Relaxed structures from a DFT study of Ta on Al's site in AlF3 (R-3c)

They can include metastable forms and reference structures, such as a clean host or a free molecule. Learned potentials proposed many of the starting structures, and made any amorphous part.

A periodic cell (Al15F48Ta, charge +2), relaxed in r2SCAN:
64
Lattice="-4.884 -8.4593 0 -9.768 0 0 -4.884 -2.8198 -8.323" pbc="T T T"
F -14.267 -9.886 -7.275
F -11.14 -8.172 -7.342
F -16.076 -8.078 -7.276
F -13.607 -7.414 -7.277
F -6.886 -5.562 -7.343
F -11.272 -3.184 -7.343
F -9.198 -9.836 -7.23
F -8.75 -7.358 -7.236
F -11.764 -5.661 -7.237
F -13.683 -4.033 -7.23
F -8.786 -3.9 -7.236
F -6.415 -3.05 -7.23
Al -14.649 -8.459 -6.241
Al -9.791 -8.336 -6.156
Al -12.088 -4.269 -6.155
Al -7.418 -4.314 -6.155
F -10.782 -9.545 -5.264
F -5.876 -4.566 -5.263
F -12.639 -2.807 -5.264
F -15.689 -9.501 -5.202
F -13.226 -8.839 -5.203
F -15.032 -7.036 -5.205
F -10.347 -6.982 -5.19
F -8.314 -5.472 -5.19
F -10.637 -4.467 -5.19
F -8.375 -8.746 -5.143
F -13.151 -5.29 -5.14
F -7.771 -2.883 -5.14
Al -17.092 -9.869 -4.164
Al -14.65 -5.64 -4.163
Al -9.767 -5.64 -4.162
Al -7.323 -1.41 -4.163
F -11.762 -8.397 -3.184
F -6.381 -5.99 -3.186
F -11.156 -2.533 -3.185
F -6.891 -8.473 -3.062
F -8.894 -6.813 -3.134
F -13.657 -6.714 -3.062
F -11.219 -5.808 -3.134
F -9.186 -4.298 -3.136
F -4.5 -4.243 -3.121
F -6.305 -2.441 -3.122
F -3.841 -1.778 -3.123
F -8.75 -1.733 -3.062
Al -12.115 -6.966 -2.169
Al -7.443 -7.01 -2.17
Al -9.74 -2.943 -2.17
Al -4.881 -2.82 -2.084
F -13.116 -8.228 -1.095
F -10.746 -7.378 -1.088
F -5.848 -7.246 -1.095
F -7.77 -5.618 -1.09
F -10.783 -3.921 -1.089
F -3.454 -3.199 -1.05
F -10.333 -1.443 -1.095
F -5.264 -1.392 -1.051
F -8.259 -8.095 -0.982
F -12.646 -5.715 -0.983
F -5.924 -3.864 -1.049
F -8.392 -3.108 -0.983
Al -12.208 -4.23 -0.001
Al -7.323 -4.23 -0.001
Ta -9.766 0 -0.001
Al -4.881 0 -0.001

A periodic cell (Al15F48Ta, atomic moments summing to 1.7 μB), relaxed in r2SCAN:
64
Lattice="-4.884 -8.4593 0 -9.768 0 0 -4.884 -2.8198 -8.323" pbc="T T T"
F -14.257 -9.881 -7.272
F -11.156 -8.152 -7.325
F -16.076 -8.087 -7.273
F -13.615 -7.408 -7.272
F -6.894 -5.589 -7.327
F -11.242 -3.178 -7.32
F -8.744 -7.31 -7.237
F -11.725 -5.689 -7.237
F -8.829 -3.92 -7.239
F -9.109 -9.751 -7.135
F -13.654 -4.152 -7.134
F -6.537 -3.021 -7.144
Al -14.65 -8.459 -6.245
Al -9.754 -8.399 -6.197
Al -12.162 -4.269 -6.196
Al -7.381 -4.252 -6.199
F -15.687 -9.501 -5.215
F -10.782 -9.545 -5.235
F -13.229 -8.834 -5.213
F -15.036 -7.042 -5.211
F -10.265 -7.015 -5.199
F -8.323 -5.386 -5.2
F -5.87 -4.57 -5.244
F -10.707 -4.518 -5.199
F -12.641 -2.801 -5.241
F -8.357 -8.707 -5.084
F -13.125 -5.326 -5.084
F -7.808 -2.887 -5.086
Al -14.65 -5.639 -4.163
Al -9.766 -5.64 -4.163
Al -12.208 -1.41 -4.163
Al -7.324 -1.41 -4.163
F -11.723 -8.393 -3.239
F -6.406 -5.954 -3.242
F -11.174 -2.571 -3.241
F -6.89 -8.478 -3.084
F -8.824 -6.761 -3.127
F -13.662 -6.71 -3.081
F -11.209 -5.894 -3.126
F -9.266 -4.264 -3.127
F -4.496 -4.237 -3.114
F -6.303 -2.445 -3.113
F -3.845 -1.777 -3.11
F -8.749 -1.734 -3.09
Al -12.15 -7.027 -2.127
Al -7.37 -7.01 -2.129
Al -9.778 -2.88 -2.129
Al -4.882 -2.82 -2.081
F -12.995 -8.258 -1.181
F -5.878 -7.128 -1.191
F -10.421 -1.528 -1.191
F -10.703 -7.36 -1.086
F -7.806 -5.59 -1.088
F -10.788 -3.968 -1.089
F -5.916 -3.872 -1.054
F -3.455 -3.192 -1.053
F -5.274 -1.398 -1.054
F -8.29 -8.101 -1.006
F -12.638 -5.689 -0.999
F -8.375 -3.127 -1
Al -12.208 -4.23 -0.001
Al -7.324 -4.23 -0.001
Ta -9.766 0.001 0.001
Al -4.882 0 -0.001

A periodic cell (Al15F48Ta, charge -1, atomic moments summing to 0.8 μB), relaxed in r2SCAN:
64
Lattice="-4.884 -8.4593 0 -9.768 0 0 -4.884 -2.8198 -8.323" pbc="T T T"
F -14.25 -9.911 -7.306
F -16.098 -8.124 -7.279
F -13.661 -7.425 -7.275
F -8.749 -7.358 -7.258
F -11.805 -5.685 -7.286
F -6.913 -5.625 -7.324
F -13.691 -3.974 -7.297
F -8.847 -3.956 -7.254
F -11.246 -3.176 -7.285
F -11.219 -8.118 -7.199
F -6.519 -3.085 -7.246
F -9.173 -9.838 -7.052
Al -14.675 -8.504 -6.256
Al -12.286 -4.263 -6.281
Al -9.749 -8.433 -6.189
Al -7.377 -4.257 -6.24
F -15.696 -9.598 -5.263
F -10.8 -9.571 -5.223
F -13.249 -8.852 -5.218
F -15.088 -7.099 -5.207
F -10.206 -7.062 -5.163
F -8.335 -5.364 -5.224
F -13.254 -5.332 -5.2
F -10.801 -4.615 -5.22
F -5.931 -4.602 -5.215
F -12.673 -2.858 -5.204
F -7.811 -2.872 -5.158
F -8.352 -8.753 -5.11
Al -4.916 -5.68 -4.16
Al -12.234 -1.465 -4.181
Al -7.333 -1.434 -4.176
Al -9.724 -5.667 -4.144
F -11.713 -8.45 -3.228
F -6.903 -8.548 -3.193
F -13.573 -6.72 -3.19
F -9.309 -4.229 -3.157
F -11.199 -2.56 -3.177
F -8.715 -6.717 -3.096
F -11.159 -5.956 -3.131
F -6.308 -6.044 -3.128
F -4.495 -4.262 -3.126
F -6.337 -2.506 -3.139
F -3.895 -1.81 -3.12
F -8.761 -1.746 -3.118
Al -12.147 -7.055 -2.153
Al -9.771 -2.854 -2.108
Al -4.918 -2.86 -2.084
Al -7.196 -7.218 -1.958
F -13.093 -8.238 -1.242
F -8.475 -8.255 -1.104
F -10.776 -7.424 -1.063
F -12.487 -5.655 -1.073
F -10.776 -3.909 -1.055
F -3.48 -3.204 -1.051
F -10.277 -1.477 -1.105
F -7.748 -5.698 -0.993
F -5.948 -3.883 -1.048
F -8.362 -3.203 -1.048
F -5.387 -1.476 -1.034
F -5.01 -6.215 -0.816
Ta -5.152 -8.066 -0.317
Al -7.341 -4.279 0
Al -12.213 -4.246 -0.013
Al -4.938 -0.058 -0.007

A periodic cell (Al15F48Ta, charge +1, atomic moments summing to 0.9 μB), relaxed in r2SCAN:
64
Lattice="-4.884 -8.4593 0 -9.768 0 0 -4.884 -2.8198 -8.323" pbc="T T T"
F -14.266 -9.89 -7.277
F -11.145 -8.159 -7.338
F -16.078 -8.092 -7.28
F -13.611 -7.422 -7.282
F -6.896 -5.595 -7.325
F -11.257 -3.19 -7.336
F -9.115 -9.772 -7.187
F -8.747 -7.332 -7.245
F -11.763 -5.673 -7.242
F -13.684 -4.061 -7.163
F -8.807 -3.912 -7.24
F -6.459 -3.091 -7.175
Al -14.651 -8.464 -6.247
Al -9.763 -8.382 -6.19
Al -12.13 -4.27 -6.179
Al -7.402 -4.29 -6.178
F -10.779 -9.548 -5.253
F -15.689 -9.506 -5.215
F -13.228 -8.842 -5.212
F -15.034 -7.043 -5.214
F -10.289 -7.011 -5.2
F -8.319 -5.425 -5.192
F -5.883 -4.579 -5.241
F -10.68 -4.505 -5.203
F -12.635 -2.81 -5.25
F -8.362 -8.731 -5.115
F -13.147 -5.309 -5.128
F -7.791 -2.887 -5.12
Al -14.649 -5.644 -4.167
Al -9.765 -5.644 -4.166
Al -12.207 -1.415 -4.168
Al -7.323 -1.414 -4.167
F -11.74 -8.401 -3.213
F -6.384 -5.979 -3.208
F -11.169 -2.558 -3.22
F -6.896 -8.478 -3.085
F -8.85 -6.782 -3.129
F -13.648 -6.708 -3.094
F -11.212 -5.864 -3.141
F -9.243 -4.276 -3.133
F -4.496 -4.245 -3.119
F -6.301 -2.445 -3.122
F -3.841 -1.781 -3.119
F -8.751 -1.74 -3.081
Al -12.131 -6.998 -2.155
Al -7.399 -7.018 -2.154
Al -9.769 -2.904 -2.144
Al -4.879 -2.823 -2.087
F -13.071 -8.198 -1.158
F -5.845 -7.226 -1.171
F -10.723 -7.376 -1.095
F -7.769 -5.614 -1.093
F -10.783 -3.957 -1.09
F -5.92 -3.864 -1.052
F -3.453 -3.194 -1.054
F -10.416 -1.515 -1.147
F -5.263 -1.397 -1.057
F -8.273 -8.099 -0.998
F -12.634 -5.692 -1.009
F -8.386 -3.127 -0.996
Ta -14.648 -8.461 -0.011
Al -12.207 -4.234 -0.006
Al -7.323 -4.234 -0.006
Al -4.881 -0.004 -0.005

A periodic cell (Al37F114Ta, charge +2), relaxed in r2SCAN:
152
Lattice="0 0 -12.4844 7.326 9.8692 4.1615 12.21 -1.4099 -4.1615" pbc="T T T"
F 12.766 0.032 -15.551
Al 12.186 1.549 -14.457
F 11.195 0.34 -13.565
F 6.31 0.324 -13.535
F 8.756 1.042 -13.538
F 13.611 1.095 -13.487
F 11.717 2.894 -13.475
Al 4.891 -0.003 -12.484
Al 9.754 0.004 -12.466
Al 12.209 4.287 -12.434
F 10.787 -1.054 -11.451
F 3.392 -0.361 -11.468
F 10.202 1.42 -11.459
F 8.332 3.122 -11.472
F 5.889 3.885 -11.474
F 8.327 -0.347 -11.44
F 5.268 1.402 -11.448
F 3.429 3.147 -11.449
F 13.214 3.174 -11.432
F 10.77 3.93 -11.411
F 15.663 3.922 -11.434
F 12.65 5.672 -11.412
F 15.661 7.384 -11.418
F 18.007 8.22 -11.39
Al 4.867 2.834 -10.421
Al 9.757 2.826 -10.41
Al 14.652 2.833 -10.396
Al 12.214 7.071 -10.385
Al 16.985 6.96 -10.296
F 2.022 0.004 -9.404
F 6.866 0.014 -9.396
F 11.807 0 -9.356
F 3.85 1.765 -9.375
F 8.742 1.752 -9.374
F 6.297 2.514 -9.394
F 11.189 2.484 -9.368
F 4.451 4.242 -9.374
F 9.319 4.247 -9.373
F 6.319 5.976 -9.39
F 11.175 6.008 -9.358
F 11.766 8.473 -9.357
F 13.657 1.744 -9.347
F 14.195 4.214 -9.335
F 16.054 5.882 -9.313
F 13.635 6.711 -9.333
F 8.71 6.751 -9.339
F 16.665 8.421 -9.326
Al 7.275 1.438 -8.373
Al 2.452 1.42 -8.305
Al 12.207 1.424 -8.34
Al 4.877 5.635 -8.324
Al 9.769 5.631 -8.322
Al 14.602 5.61 -8.273
F 3.454 0.323 -7.298
F 8.236 0.316 -7.332
F 1.019 1.054 -7.289
F 5.863 1.092 -7.311
F 10.741 1.056 -7.321
F 2.862 2.831 -7.277
F 7.745 2.826 -7.312
F 12.607 2.806 -7.269
F 5.906 4.606 -7.287
F 10.761 4.565 -7.271
F 8.337 5.326 -7.288
F 13.181 5.3 -7.252
F 15.063 7.037 -7.27
F 5.317 7.111 -7.306
F 10.193 7.051 -7.255
F 13.192 8.784 -7.272
F 13.218 0.343 -7.242
F 15.63 4.543 -7.249
F 8.297 8.665 -7.228
Al 9.636 0.049 -6.35
Al 7.347 4.237 -6.26
Al 0 0 -6.242
Al 4.895 0.006 -6.249
Al 12.189 4.222 -6.224
Al 14.641 8.453 -6.235
Al 9.899 8.41 -6.134
F 11.239 -0.206 -5.256
F 6.344 -0.325 -5.212
F 14.218 1.348 -5.178
F 4.472 1.422 -5.214
F 9.342 1.408 -5.229
F 11.198 3.133 -5.196
F 6.354 3.159 -5.233
F 3.905 3.916 -5.235
F 8.774 3.894 -5.213
F 13.629 3.853 -5.197
F 11.79 5.633 -5.172
F 16.673 5.628 -5.207
F 6.929 5.653 -5.215
F 8.794 7.403 -5.163
F 13.672 7.367 -5.173
F 18.516 7.405 -5.195
F 6.317 8.116 -5.243
F 11.299 8.143 -5.152
F 16.081 8.136 -5.186
Al 4.934 2.849 -4.212
Al 9.766 2.828 -4.162
Al 14.658 2.824 -4.16
Al 17.083 7.039 -4.179
Al 7.328 7.035 -4.144
Al 12.26 7.021 -4.111
F 2.87 0.038 -3.158
F 5.901 1.748 -3.151
F 3.481 2.577 -3.171
F 7.769 -0.014 -3.127
F 10.825 1.708 -3.145
F 8.361 2.451 -3.126
F 13.216 2.483 -3.094
F 5.34 4.245 -3.149
F 10.216 4.212 -3.111
F 15.085 4.217 -3.11
F 13.239 5.945 -3.09
F 8.346 5.975 -3.116
F 5.878 6.715 -3.137
F 10.793 6.707 -3.11
F 15.685 6.694 -3.109
F 12.669 8.445 -3.088
F 7.728 8.459 -3.128
F 17.513 8.455 -3.08
Al 2.55 1.499 -2.189
Al 7.322 1.388 -2.099
Al 4.883 5.626 -2.088
Al 9.778 5.633 -2.074
Al 14.669 5.625 -2.063
F 1.528 0.239 -1.094
F 3.874 1.075 -1.066
F 6.885 2.787 -1.072
F 3.872 4.537 -1.05
F 8.765 4.529 -1.073
F 6.321 5.285 -1.052
F 13.646 4.574 -1.01
F 11.203 5.337 -1.012
F 16.107 5.312 -1.035
F 9.334 7.039 -1.025
F 14.267 7.057 -1.036
F 11.209 8.806 -1.045
F 16.143 8.82 -1.016
F 8.748 9.513 -1.033
Ta -0.001 0 0
Al 7.326 4.172 -0.05
Al 9.781 8.455 -0.018
Al 14.644 8.462 0
F 7.818 5.565 0.991
F 5.924 7.364 1.003
F 10.779 7.417 1.053
F 8.34 8.119 1.081
F 13.225 8.135 1.051
Al 7.349 6.91 1.973
F 6.769 8.427 3.067

A periodic cell (Al37F114Ta, atomic moments summing to 1.7 μB), relaxed in r2SCAN:
152
Lattice="0 0 -12.4844 7.326 9.8692 4.1615 12.21 -1.4099 -4.1615" pbc="T T T"
F 12.84 0.11 -15.437
Al 12.222 1.477 -14.499
F 6.323 0.327 -13.514
F 11.185 0.351 -13.523
F 8.751 1.05 -13.523
F 11.745 2.861 -13.501
F 13.634 1.157 -13.409
Al 4.872 0.005 -12.484
Al 9.756 -0.002 -12.469
Al 12.212 4.256 -12.465
F 3.42 -0.358 -11.459
F 8.332 3.141 -11.454
F 5.89 3.884 -11.454
F 10.785 -1.055 -11.439
F 8.327 -0.315 -11.411
F 5.283 1.407 -11.434
F 10.185 1.419 -11.445
F 3.439 3.163 -11.438
F 13.226 3.173 -11.442
F 10.771 3.918 -11.437
F 15.668 3.902 -11.441
F 12.641 5.657 -11.435
F 15.603 7.357 -11.404
F 17.903 8.237 -11.283
Al 4.87 2.83 -10.405
Al 9.765 2.83 -10.407
Al 14.659 2.828 -10.401
Al 12.212 7.068 -10.403
Al 17.031 7.024 -10.338
F 2.038 0.005 -9.359
F 6.876 0.009 -9.373
F 11.803 0.005 -9.372
F 3.86 1.765 -9.361
F 8.748 1.763 -9.366
F 13.648 1.759 -9.363
F 6.305 2.495 -9.372
F 11.216 2.501 -9.396
F 4.448 4.229 -9.354
F 9.338 4.243 -9.369
F 14.21 4.226 -9.356
F 6.314 5.913 -9.402
F 11.185 6 -9.374
F 13.634 6.711 -9.353
F 11.783 8.473 -9.369
F 16.069 5.92 -9.338
F 8.724 6.729 -9.349
F 16.602 8.409 -9.253
Al 2.447 1.419 -8.306
Al 7.304 1.424 -8.342
Al 12.203 1.419 -8.339
Al 4.893 5.646 -8.323
Al 14.626 5.627 -8.303
Al 9.767 5.652 -8.325
F 10.698 1.107 -7.397
F 3.463 0.338 -7.282
F 8.279 0.322 -7.307
F 13.223 0.357 -7.287
F 1.021 1.058 -7.275
F 5.882 1.081 -7.291
F 7.745 2.825 -7.292
F 12.61 2.814 -7.282
F 15.64 4.548 -7.274
F 5.904 4.589 -7.275
F 10.771 4.557 -7.293
F 8.347 5.309 -7.278
F 13.199 5.297 -7.274
F 15.057 7.047 -7.28
F 5.305 7.084 -7.296
F 13.204 8.798 -7.279
F 2.889 2.814 -7.248
F 10.247 7.013 -7.243
F 8.332 8.565 -7.116
Al 9.716 0.044 -6.307
Al 0 0 -6.242
Al 4.895 -0.003 -6.244
Al 7.343 4.236 -6.244
Al 12.193 4.223 -6.24
Al 9.821 8.416 -6.177
Al 14.641 8.462 -6.241
F 11.205 -0.106 -5.368
F 6.332 -0.338 -5.205
F 4.479 1.413 -5.204
F 9.289 1.446 -5.241
F 14.231 1.375 -5.188
F 6.337 3.162 -5.21
F 11.189 3.15 -5.206
F 3.896 3.911 -5.21
F 8.765 3.903 -5.191
F 13.631 3.87 -5.209
F 6.926 5.645 -5.202
F 11.79 5.634 -5.192
F 16.647 5.645 -5.236
F 13.654 7.378 -5.193
F 18.514 7.401 -5.209
F 6.313 8.103 -5.198
F 11.257 8.137 -5.177
F 16.073 8.121 -5.203
F 8.838 7.353 -5.087
Al 4.909 2.832 -4.181
Al 9.769 2.807 -4.16
Al 14.643 2.814 -4.162
Al 17.089 7.04 -4.178
Al 7.333 7.04 -4.145
Al 12.232 7.035 -4.142
F 2.934 0.051 -3.231
F 7.753 -0.014 -3.115
F 5.902 1.748 -3.131
F 10.812 1.73 -3.136
F 3.467 2.539 -3.146
F 8.351 2.459 -3.11
F 13.223 2.546 -3.082
F 5.325 4.234 -3.128
F 10.198 4.216 -3.115
F 15.088 4.23 -3.13
F 8.32 5.959 -3.089
F 13.231 5.964 -3.113
F 5.888 6.7 -3.122
F 10.788 6.696 -3.119
F 15.675 6.694 -3.123
F 7.733 8.455 -3.113
F 12.66 8.451 -3.112
F 17.498 8.454 -3.126
Al 2.505 1.435 -2.145
Al 7.323 1.391 -2.081
Al 4.877 5.632 -2.083
Al 9.771 5.629 -2.078
Al 14.666 5.63 -2.079
F 1.633 0.222 -1.2
F 3.933 1.103 -1.08
F 11.209 8.775 -1.073
F 6.896 2.803 -1.049
F 8.765 4.541 -1.048
F 3.868 4.557 -1.043
F 13.646 4.576 -1.031
F 6.311 5.286 -1.043
F 11.204 5.318 -1.031
F 16.097 5.296 -1.046
F 9.351 7.04 -1.04
F 14.253 7.053 -1.05
F 16.116 8.818 -1.025
F 8.752 9.514 -1.046
Al 7.324 4.204 -0.019
Al 9.78 8.462 -0.015
Al 14.663 8.455 0
F 5.902 7.302 0.925
F 7.791 5.599 1.017
F 10.785 7.409 1.038
F 8.351 8.108 1.038
F 13.213 8.132 1.03
Al 7.313 6.984 2.016
F 6.696 8.35 2.954
Ta 7.326 9.867 4.155

A periodic cell (Al37F114Ta, charge -2, atomic moments summing to 1.5 μB), relaxed in r2SCAN:
152
Lattice="0 0 -12.4844 7.326 9.8692 4.1615 12.21 -1.4099 -4.1615" pbc="T T T"
F 12.88 0.061 -15.319
Al 12.254 1.449 -14.521
F 6.368 0.314 -13.509
F 11.2 0.365 -13.488
F 8.77 1.066 -13.526
F 11.773 2.846 -13.484
F 13.658 1.209 -13.363
Al 4.894 0.013 -12.493
Al 9.772 -0.001 -12.482
Al 12.213 4.244 -12.473
F 3.464 -0.309 -11.459
F 10.779 -1.065 -11.439
F 8.334 -0.314 -11.429
F 5.329 1.411 -11.433
F 10.189 1.416 -11.437
F 3.495 3.187 -11.402
F 8.361 3.163 -11.441
F 13.234 3.184 -11.433
F 5.928 3.88 -11.42
F 10.785 3.91 -11.421
F 15.659 3.881 -11.448
F 12.634 5.653 -11.442
F 15.557 7.331 -11.396
F 17.924 8.138 -11.366
Al 4.917 2.808 -10.372
Al 9.786 2.817 -10.383
Al 14.66 2.816 -10.394
Al 17.043 7.042 -10.388
Al 12.199 7.057 -10.395
F 11.806 -0.007 -9.369
F 8.77 1.752 -9.365
F 13.632 1.773 -9.372
F 11.221 2.481 -9.367
F 9.352 4.23 -9.351
F 14.23 4.228 -9.357
F 6.304 5.902 -9.396
F 11.193 5.979 -9.376
F 8.741 6.692 -9.375
F 13.629 6.696 -9.358
F 11.792 8.456 -9.35
F 2.031 0.025 -9.348
F 6.918 -0.008 -9.348
F 3.88 1.751 -9.349
F 6.338 2.447 -9.332
F 4.473 4.21 -9.331
F 16.072 5.947 -9.344
F 16.612 8.431 -9.289
Al 2.439 1.428 -8.313
Al 7.393 1.369 -8.264
Al 12.207 1.389 -8.282
Al 4.89 5.644 -8.323
Al 14.644 5.628 -8.311
Al 9.764 5.66 -8.322
F 13.353 0.362 -7.375
F 3.456 0.346 -7.284
F 1.021 1.065 -7.262
F 5.914 1.06 -7.266
F 10.786 1.068 -7.307
F 7.766 2.843 -7.288
F 12.643 2.834 -7.287
F 5.905 4.58 -7.268
F 10.792 4.585 -7.299
F 15.668 4.55 -7.284
F 8.347 5.316 -7.274
F 13.226 5.295 -7.27
F 5.274 7.034 -7.269
F 10.214 7.056 -7.294
F 15.053 7.051 -7.299
F 8.309 8.743 -7.279
F 13.223 8.807 -7.287
F 8.382 0.348 -7.25
F 2.907 2.804 -7.228
Al 9.703 8.499 -6.297
Al 4.879 -0.004 -6.249
Al 7.353 4.237 -6.243
Al 12.21 4.215 -6.235
Al 14.647 8.469 -6.248
Al 19.532 8.456 -6.238
Al 9.977 -0.149 -6.056
F 18.525 7.346 -5.257
F 16.067 8.074 -5.259
F 6.24 -0.357 -5.158
F 4.473 1.426 -5.226
F 9.317 1.439 -5.186
F 6.342 3.157 -5.218
F 11.168 3.244 -5.19
F 3.907 3.924 -5.207
F 8.751 3.913 -5.174
F 13.653 3.873 -5.201
F 6.905 5.64 -5.199
F 16.66 5.646 -5.249
F 11.798 5.656 -5.222
F 8.767 7.386 -5.188
F 13.623 7.399 -5.222
F 6.277 8.102 -5.183
F 11.167 8.128 -5.227
F 12.258 0.905 -5.053
Ta 11.945 -0.982 -4.483
Al 4.928 2.83 -4.191
Al 9.784 2.788 -4.161
Al 17.085 7.029 -4.19
Al 7.331 7.063 -4.178
Al 12.187 7.067 -4.189
Al 14.681 2.819 -4.146
F 17.463 8.438 -3.27
F 2.984 0.028 -3.234
F 3.518 2.513 -3.18
F 7.742 -0.023 -3.124
F 5.926 1.754 -3.137
F 8.344 2.487 -3.095
F 13.274 2.547 -3.066
F 5.343 4.237 -3.13
F 10.173 4.247 -3.121
F 15.086 4.247 -3.12
F 8.326 5.993 -3.109
F 13.205 5.985 -3.143
F 5.905 6.709 -3.123
F 10.771 6.717 -3.128
F 15.645 6.683 -3.139
F 7.754 8.472 -3.14
F 12.627 8.466 -3.146
F 10.8 1.831 -3.033
Al 2.545 1.433 -2.135
Al 7.346 1.392 -2.088
Al 4.907 5.64 -2.086
Al 9.766 5.642 -2.086
Al 14.635 5.646 -2.086
F 1.709 0.298 -1.156
F 4.039 1.095 -1.131
F 2.321 2.865 -1.087
F 13.631 4.555 -1.051
F 15.896 8.693 -1.136
F 11.176 8.761 -1.098
F 6.915 2.806 -1.029
F 3.938 4.632 -0.989
F 8.77 4.562 -1.039
F 6.347 5.298 -1.048
F 11.2 5.316 -1.033
F 16.068 5.294 -1.038
F 9.341 7.04 -1.031
F 14.128 6.995 -1.014
F 8.749 9.51 -1.044
Al 7.341 4.223 0.004
Al 14.616 8.428 0
Al 9.769 8.467 0.001
F 7.769 5.635 1.032
F 5.891 7.313 0.953
F 10.772 7.388 1.041
F 8.345 8.124 1.049
F 13.183 8.134 1.057
Al 7.296 7.046 2.071
F 6.716 8.325 3.086

A periodic cell (Al37F114Ta, charge -1, atomic moments summing to 0.8 μB), relaxed in r2SCAN:
152
Lattice="0 0 -12.4844 7.326 9.8692 4.1615 12.21 -1.4099 -4.1615" pbc="T T T"
F 12.786 0.046 -15.329
Al 12.241 1.47 -14.483
F 6.336 0.317 -13.518
F 11.196 0.374 -13.466
F 8.754 1.061 -13.52
F 11.759 2.86 -13.478
F 13.656 1.193 -13.385
Al 4.885 0.002 -12.483
Al 9.761 0.003 -12.468
Al 12.208 4.258 -12.465
F 3.443 -0.312 -11.462
F 10.769 -1.068 -11.434
F 8.324 -0.324 -11.429
F 5.314 1.409 -11.441
F 10.182 1.417 -11.429
F 3.484 3.177 -11.413
F 8.351 3.157 -11.444
F 13.231 3.185 -11.437
F 5.921 3.878 -11.425
F 10.782 3.912 -11.414
F 15.667 3.892 -11.445
F 12.637 5.658 -11.438
F 15.567 7.344 -11.405
F 17.907 8.211 -11.422
Al 4.911 2.808 -10.377
Al 9.774 2.821 -10.384
Al 14.658 2.82 -10.399
Al 12.195 7.055 -10.391
Al 17.041 7.056 -10.395
F 2.018 0.029 -9.359
F 11.801 -0.011 -9.367
F 8.769 1.747 -9.358
F 3.873 1.757 -9.352
F 13.632 1.77 -9.37
F 11.206 2.478 -9.357
F 9.341 4.23 -9.352
F 14.229 4.229 -9.362
F 6.309 5.965 -9.385
F 11.191 5.973 -9.374
F 16.073 5.959 -9.354
F 8.747 6.694 -9.384
F 13.628 6.701 -9.355
F 6.931 -0.022 -9.333
F 6.333 2.437 -9.338
F 4.486 4.221 -9.342
F 11.781 8.45 -9.345
F 16.629 8.445 -9.311
Al 2.44 1.423 -8.311
Al 7.385 1.371 -8.272
Al 12.205 1.394 -8.302
Al 14.643 5.628 -8.316
Al 4.886 5.654 -8.327
Al 9.764 5.653 -8.322
F 3.457 0.345 -7.29
F 13.32 0.359 -7.349
F 10.806 1.032 -7.282
F 1.016 1.066 -7.267
F 5.924 1.052 -7.262
F 7.761 2.834 -7.288
F 12.629 2.819 -7.278
F 5.907 4.597 -7.278
F 10.785 4.578 -7.295
F 15.665 4.551 -7.291
F 8.345 5.311 -7.275
F 13.225 5.286 -7.273
F 15.054 7.048 -7.297
F 5.282 7.077 -7.299
F 10.199 7.057 -7.299
F 8.295 8.756 -7.298
F 13.215 8.808 -7.275
F 8.403 0.348 -7.237
F 2.897 2.81 -7.239
Al 4.879 -0.008 -6.254
Al 9.698 8.492 -6.294
Al 7.346 4.235 -6.247
Al 12.204 4.217 -6.236
Al 14.645 8.458 -6.243
Al 9.909 -0.146 -6.123
F 16.073 8.068 -5.252
F 6.25 -0.358 -5.169
F 4.466 1.417 -5.225
F 6.331 3.154 -5.227
F 11.169 3.224 -5.183
F 3.897 3.914 -5.209
F 8.747 3.88 -5.183
F 13.643 3.855 -5.203
F 6.903 5.638 -5.205
F 11.791 5.648 -5.221
F 16.661 5.622 -5.235
F 18.526 7.344 -5.247
F 8.752 7.39 -5.201
F 13.621 7.39 -5.221
F 6.285 8.12 -5.217
F 11.16 8.124 -5.228
F 9.37 1.379 -5.149
F 12.11 0.858 -4.963
Ta 11.957 -0.989 -4.48
Al 4.92 2.825 -4.195
Al 9.776 2.789 -4.151
Al 14.672 2.807 -4.153
Al 17.084 7.015 -4.195
Al 7.321 7.061 -4.183
Al 12.182 7.062 -4.19
F 2.97 0.02 -3.231
F 3.506 2.512 -3.166
F 17.482 8.417 -3.237
F 7.739 -0.026 -3.123
F 5.911 1.747 -3.138
F 8.334 2.474 -3.104
F 13.254 2.519 -3.075
F 5.34 4.231 -3.139
F 10.174 4.231 -3.115
F 15.076 4.236 -3.129
F 8.323 5.989 -3.122
F 13.201 5.981 -3.144
F 5.894 6.709 -3.133
F 10.766 6.708 -3.132
F 15.647 6.682 -3.141
F 7.742 8.469 -3.146
F 12.622 8.462 -3.149
F 10.778 1.788 -3.02
Al 2.536 1.417 -2.155
Al 7.331 1.389 -2.086
Al 4.897 5.628 -2.095
Al 9.76 5.638 -2.09
Al 14.628 5.639 -2.093
Al 7.319 9.862 -2.082
F 1.586 0.248 -1.232
F 3.963 1.062 -1.106
F 2.219 2.81 -1.062
F 13.625 4.558 -1.052
F 15.93 8.706 -1.109
F 11.183 8.759 -1.097
F 8.752 9.511 -1.051
F 6.902 2.8 -1.036
F 3.908 4.59 -1.024
F 8.759 4.557 -1.048
F 6.33 5.287 -1.05
F 11.191 5.319 -1.03
F 16.064 5.294 -1.046
F 9.335 7.038 -1.043
F 14.144 7.004 -1.025
Al 7.333 4.213 -0.006
Al 14.605 8.429 0
Al 9.775 8.456 -0.019
F 7.767 5.625 1.024
F 5.896 7.33 0.98
F 10.77 7.387 1.039
F 8.348 8.117 1.026
F 13.179 8.134 1.057
Al 7.322 7.032 2.048
F 6.84 8.412 3.057
